Relaxed structures: BaSb3

In BaSb3, one Sb atom in 24 (3-fold site) was replaced by Si, P or Bi. All runs used one cell of 32 atoms, in which the atoms and the lattice relaxed.

BaSb3 (C2/m), relaxed in r2SCAN:
{"group": "C2/m", "cell": {"a": 10.919, "b": 8.648, "c": 6.567, "beta": 112.6}, "sites": [["Ba", "4i", 0.1638, 0, 0.3235], ["Sb", "4i", 0.0105, 0.5, 0.2242], ["Sb", "8j", 0.1381, 0.2242, 0.7997]]}

BaSb3 (C2/m), relaxed in PBEsol:
{"group": "C2/m", "cell": {"a": 10.733, "b": 8.384, "c": 6.404, "beta": 112.65}, "sites": [["Ba", "4i", 0.1648, 0, 0.3195], ["Sb", "4i", 0.0159, 0.5, 0.2329], ["Sb", "8j", 0.1379, 0.2151, 0.7944]]}

BaSb3 (C2/m), relaxed in HSE06:
{"group": "C2/m", "cell": {"a": 10.892, "b": 8.618, "c": 6.525, "beta": 112.87}, "sites": [["Ba", "4i", 0.1639, 0, 0.3213], ["Sb", "4i", 0.0105, 0.5, 0.2245], ["Sb", "8j", 0.1373, 0.2244, 0.7988]]}

BaSb3 (C2/m), relaxed in HISS:
{"group": "C2/m", "cell": {"a": 10.878, "b": 8.63, "c": 6.54, "beta": 112.93}, "sites": [["Ba", "4i", 0.1634, 0, 0.3235], ["Sb", "4i", 0.0086, 0.5, 0.2212], ["Sb", "8j", 0.1375, 0.2266, 0.8002]]}

Si substituting for Sb (3-fold site) in BaSb3 (C2/m), 1 in 24, relaxed in r2SCAN:
32
Lattice="-2.5314 8.5575 6.0616 -2.5314 -8.5575 6.0616 10.9191 0 -0.009" pbc="T T T"
Sb 5.018 0 1.373
Ba 1.035 0 2.062
Ba 1.981 -4.265 4.09
Ba 7.424 0 4.09
Ba 1.981 4.265 4.09
Sb 8.828 -4.276 4.704
Si 3.361 0 4.72
Sb 8.828 4.276 4.704
Sb -0.505 -6.644 4.845
Sb 4.833 -2.197 4.819
Sb 4.833 2.197 4.819
Sb -0.505 6.644 4.845
Sb 4.951 -6.19 4.865
Sb -0.501 -1.914 4.869
Sb -0.501 1.914 4.869
Sb 4.951 6.19 4.865
Sb 6.337 -1.899 7.231
Sb 2.599 0 7.234
Sb 6.337 1.899 7.231
Sb 6.385 -6.649 7.277
Sb 0.914 -6.181 7.261
Sb 0.936 -2.327 7.281
Sb 0.936 2.327 7.281
Sb 0.914 6.181 7.261
Sb 6.385 6.649 7.277
Sb -2.978 -4.259 7.422
Sb -2.978 4.259 7.422
Ba 3.881 -4.289 8.043
Ba -1.579 0 8.029
Ba 3.881 4.289 8.043
Ba 4.887 0 10.128
Sb 0.835 0 10.775

Si substituting for Sb (3-fold site) in BaSb3 (C2/m), 1 in 24, relaxed in PBEsol:
32
Lattice="-2.4768 8.3524 5.8979 -2.4768 -8.3524 5.8979 10.7254 0 0.0088" pbc="T T T"
Sb 4.959 0 1.411
Ba 1.031 0 1.961
Ba 1.929 -4.171 4.014
Ba 7.299 0 4.017
Ba 1.929 4.171 4.014
Sb 8.65 -4.167 4.543
Si 3.264 0 4.537
Sb 8.65 4.167 4.543
Sb -0.489 -6.543 4.691
Sb 4.872 -5.987 4.716
Sb 4.754 -2.185 4.662
Sb -0.469 -1.809 4.712
Sb -0.469 1.809 4.712
Sb 4.754 2.185 4.662
Sb 4.872 5.987 4.716
Sb -0.489 6.543 4.691
Sb 6.282 -6.548 7.125
Sb 0.904 -5.975 7.102
Sb 0.934 -2.32 7.131
Sb 6.228 -1.794 7.08
Sb 2.613 0 7.084
Sb 6.228 1.794 7.08
Sb 0.934 2.32 7.131
Sb 0.904 5.975 7.102
Sb 6.282 6.548 7.125
Sb -2.883 -4.153 7.277
Sb -2.883 4.153 7.277
Ba 3.846 -4.189 7.807
Ba -1.524 0 7.792
Ba 3.846 4.189 7.807
Ba 4.792 0 9.899
Sb 0.8 0 10.451

Si substituting for Sb (3-fold site) in BaSb3 (C2/m), 1 in 24, relaxed in HSE06:
32
Lattice="-2.5343 8.5108 6.0152 -2.5343 -8.5108 6.0152 10.8935 0 -0.0247" pbc="T T T"
Sb 5.004 0 1.359
Ba 1.035 0 2.028
Ba 1.964 -4.24 4.066
Ba 7.393 0 4.056
Ba 1.964 4.24 4.066
Sb 8.8 -4.253 4.651
Si 3.341 0 4.66
Sb 8.8 4.253 4.651
Sb -0.515 -6.61 4.803
Sb 4.925 -6.152 4.814
Sb 4.814 -2.191 4.767
Sb -0.512 -1.9 4.825
Sb -0.512 1.9 4.825
Sb 4.814 2.191 4.767
Sb 4.925 6.152 4.814
Sb -0.515 6.61 4.803
Sb 6.363 -6.615 7.213
Sb 0.907 -6.142 7.206
Sb 0.93 -2.314 7.225
Sb 6.316 -1.885 7.166
Sb 2.588 0 7.169
Sb 6.316 1.885 7.166
Sb 0.93 2.314 7.225
Sb 0.907 6.142 7.206
Sb 6.363 6.615 7.213
Sb -2.982 -4.235 7.369
Sb -2.982 4.235 7.369
Ba 3.866 -4.263 7.961
Ba -1.58 0 7.955
Ba 3.866 4.263 7.961
Ba 4.853 0 10.049
Sb 0.815 0 10.683

P substituting for Sb (3-fold site) in BaSb3 (C2/m), 1 in 24, relaxed in r2SCAN:
32
Lattice="-2.5307 8.6098 6.0293 -2.5307 -8.6098 6.0293 10.9142 0 -0.0098" pbc="T T T"
Sb 5.019 0 1.365
Ba 1.055 0 2.091
Ba 1.946 -4.321 4.067
Ba 7.413 0 4.074
Ba 1.946 4.321 4.067
Sb 8.838 -4.319 4.655
Sb 8.838 4.319 4.655
Sb -0.514 -6.7 4.832
Sb 4.958 -6.241 4.807
Sb 4.783 -2.195 4.816
Sb -0.527 -1.933 4.814
P 3.443 0 4.808
Sb -0.527 1.933 4.814
Sb 4.783 2.195 4.816
Sb 4.958 6.241 4.807
Sb -0.514 6.7 4.832
Sb 6.39 -6.699 7.238
Sb 0.931 -6.227 7.247
Sb 0.956 -2.352 7.208
Sb 6.342 -1.889 7.212
Sb 2.568 0 7.234
Sb 6.342 1.889 7.212
Sb 0.956 2.352 7.208
Sb 0.931 6.227 7.247
Sb 6.39 6.699 7.238
Sb -3.018 -4.282 7.368
Sb -3.018 4.282 7.368
Ba 3.9 -4.307 7.963
Ba -1.561 0 7.961
Ba 3.9 4.307 7.963
Ba 4.907 0 10.1
Sb 0.836 0 10.696

P substituting for Sb (3-fold site) in BaSb3 (C2/m), 1 in 24, relaxed in PBEsol:
32
Lattice="-2.4817 8.3597 5.8714 -2.4817 -8.3597 5.8714 10.7327 0 0.0029" pbc="T T T"
Sb 4.972 0 1.387
Ba 1.074 0 2.022
Ba 1.897 -4.211 3.987
Ba 7.281 0 4.001
Ba 1.897 4.211 3.987
Sb 8.656 -4.2 4.504
Sb 8.656 4.2 4.504
P 3.356 0 4.619
Sb -0.497 -6.586 4.682
Sb 4.897 -5.993 4.658
Sb 4.709 -2.198 4.653
Sb -0.505 -1.817 4.665
Sb -0.505 1.817 4.665
Sb 4.709 2.198 4.653
Sb 4.897 5.993 4.658
Sb -0.497 6.586 4.682
Sb 6.292 -6.592 7.091
Sb 0.916 -5.969 7.086
Sb 0.944 -2.352 7.064
Sb 6.227 -1.761 7.06
Sb 2.582 0 7.082
Sb 6.227 1.761 7.06
Sb 0.944 2.352 7.064
Sb 0.916 5.969 7.086
Sb 6.292 6.592 7.091
Sb -2.932 -4.159 7.239
Sb -2.932 4.159 7.239
Ba 3.869 -4.196 7.742
Ba -1.512 0 7.728
Ba 3.869 4.196 7.742
Ba 4.81 0 9.859
Sb 0.798 0 10.371

P substituting for Sb (3-fold site) in BaSb3 (C2/m), 1 in 24, relaxed in HSE06:
32
Lattice="-2.5359 8.5796 5.9866 -2.5359 -8.5796 5.9866 10.8851 0 -0.0313" pbc="T T T"
Sb 5.007 0 1.343
Ba 1.054 0 2.06
Ba 1.927 -4.306 4.046
Ba 7.378 0 4.04
Ba 1.927 4.306 4.046
Sb 8.802 -4.307 4.604
Sb 8.802 4.307 4.604
Sb -0.528 -6.674 4.789
Sb 4.931 -6.22 4.753
Sb 4.752 -2.185 4.763
Sb -0.545 -1.932 4.771
P 3.423 0 4.761
Sb -0.545 1.932 4.771
Sb 4.752 2.185 4.763
Sb 4.931 6.22 4.753
Sb -0.528 6.674 4.789
Sb 6.318 -1.881 7.147
Sb 6.318 1.881 7.147
Sb 6.363 -6.676 7.174
Sb 0.922 -6.205 7.194
Sb 0.946 -2.341 7.153
Sb 2.552 0 7.169
Sb 0.946 2.341 7.153
Sb 0.922 6.205 7.194
Sb 6.363 6.676 7.174
Sb -3.027 -4.267 7.32
Sb -3.027 4.267 7.32
Ba 3.881 -4.288 7.876
Ba -1.566 0 7.886
Ba 3.881 4.288 7.876
Ba 4.868 0 10.022
Sb 0.813 0 10.607

Bi substituting for Sb (3-fold site) in BaSb3 (C2/m), 1 in 24, relaxed in r2SCAN:
32
Lattice="-2.5216 8.6553 6.0669 -2.5216 -8.6553 6.0669 10.9289 0 0.0132" pbc="T T T"
Sb 5.02 0 1.358
Ba 0.928 0 1.906
Ba 1.971 -4.324 4.116
Ba 7.432 0 4.117
Ba 1.971 4.324 4.116
Sb 8.863 -4.325 4.722
Bi 3.366 0 4.668
Sb 8.863 4.325 4.722
Sb -0.505 -6.713 4.858
Sb 4.951 -6.257 4.859
Sb 5.005 -2.441 4.863
Sb -0.502 -1.935 4.854
Sb -0.502 1.935 4.854
Sb 5.005 2.441 4.863
Sb 4.951 6.257 4.859
Sb -0.505 6.713 4.858
Sb 6.383 -6.704 7.286
Sb 0.921 -6.278 7.298
Sb 0.914 -2.391 7.295
Sb 6.403 -1.949 7.295
Sb 6.403 1.949 7.295
Sb 0.914 2.391 7.295
Sb 0.921 6.278 7.298
Sb 6.383 6.704 7.286
Sb -2.959 -4.332 7.431
Sb -2.959 4.332 7.431
Sb 2.467 0 7.472
Ba 3.918 -4.32 8.042
Ba -1.549 0 8.043
Ba 3.918 4.32 8.042
Ba 4.9 0 10.176
Sb 0.883 0 10.773

Bi substituting for Sb (3-fold site) in BaSb3 (C2/m), 1 in 24, relaxed in PBEsol:
32
Lattice="-2.4748 8.389 5.9183 -2.4748 -8.389 5.9183 10.7375 0 0.0177" pbc="T T T"
Sb 4.976 0 1.373
Ba 0.935 0 1.845
Ba 1.916 -4.187 4.04
Ba 7.284 0 4.041
Ba 1.916 4.187 4.04
Bi 3.273 0 4.518
Sb 8.67 -4.191 4.558
Sb 8.67 4.191 4.558
Sb -0.484 -6.579 4.704
Sb 4.878 -5.985 4.711
Sb 4.933 -2.443 4.718
Sb -0.482 -1.798 4.705
Sb -0.482 1.798 4.705
Sb 4.933 2.443 4.718
Sb 4.878 5.985 4.711
Sb -0.484 6.579 4.704
Sb 6.261 -6.571 7.143
Sb 0.897 -6.013 7.15
Sb 0.888 -2.395 7.148
Sb 0.888 2.395 7.148
Sb 0.897 6.013 7.15
Sb 6.261 6.571 7.143
Sb 6.285 -1.814 7.152
Sb 6.285 1.814 7.152
Sb -2.865 -4.2 7.298
Sb -2.865 4.2 7.298
Sb 2.458 0 7.352
Ba 3.872 -4.184 7.821
Ba -1.497 0 7.822
Ba 3.872 4.184 7.821
Ba 4.801 0 9.96
Sb 0.839 0 10.458

Bi substituting for Sb (3-fold site) in BaSb3 (C2/m), 1 in 24, relaxed in HSE06:
32
Lattice="-2.526 8.6274 6.0214 -2.526 -8.6274 6.0214 10.9006 0 -0.0066" pbc="T T T"
Sb 5.004 0 1.336
Ba 0.928 0 1.873
Ba 1.953 -4.309 4.092
Ba 7.4 0 4.082
Ba 1.953 4.309 4.092
Bi 3.351 0 4.623
Sb 8.832 -4.31 4.666
Sb 8.832 4.31 4.666
Sb -0.52 -6.688 4.812
Sb 4.922 -6.24 4.805
Sb 4.976 -2.429 4.81
Sb -0.518 -1.931 4.811
Sb -0.518 1.931 4.811
Sb 4.976 2.429 4.81
Sb 4.922 6.24 4.805
Sb -0.52 6.688 4.812
Sb 6.36 -6.68 7.22
Sb 0.913 -6.261 7.24
Sb 0.906 -2.381 7.239
Sb 6.382 -1.945 7.232
Sb 6.382 1.945 7.232
Sb 0.906 2.381 7.239
Sb 0.913 6.261 7.24
Sb 6.36 6.68 7.22
Sb -2.966 -4.319 7.377
Sb 2.445 0 7.408
Sb -2.966 4.319 7.377
Ba 3.899 -4.306 7.955
Ba -1.553 0 7.965
Ba 3.899 4.306 7.955
Ba 4.862 0 10.097
Sb 0.863 0 10.679

Bi substituting for Sb (3-fold site) in BaSb3 (C2/m), 1 in 24, relaxed in HISS:
32
Lattice="-2.5277 8.6424 6.0343 -2.5277 -8.6424 6.0343 10.8839 0 -0.0166" pbc="T T T"
Sb 4.983 0 1.319
Ba 0.917 0 1.887
Ba 1.957 -4.318 4.084
Ba 7.396 0 4.071
Ba 1.957 4.318 4.084
Bi 3.348 0 4.645
Sb 8.825 -4.318 4.685
Sb 8.825 4.318 4.685
Sb -0.525 -6.68 4.831
Sb 4.909 -6.274 4.817
Sb 4.961 -2.411 4.822
Sb -0.523 -1.956 4.828
Sb -0.523 1.956 4.828
Sb 4.961 2.411 4.822
Sb 4.909 6.274 4.817
Sb -0.525 6.68 4.831
Sb 6.346 -6.673 7.22
Sb 0.908 -6.29 7.243
Sb 0.9 -2.365 7.242
Sb 6.366 -1.969 7.229
Sb 6.366 1.969 7.229
Sb 0.9 2.365 7.242
Sb 0.908 6.29 7.243
Sb 6.346 6.673 7.22
Sb -2.98 -4.327 7.373
Sb 2.425 0 7.399
Sb -2.98 4.327 7.373
Ba 3.875 -4.314 7.977
Ba -1.569 0 7.994
Ba 3.875 4.314 7.977
Ba 4.858 0 10.097
Sb 0.859 0 10.721
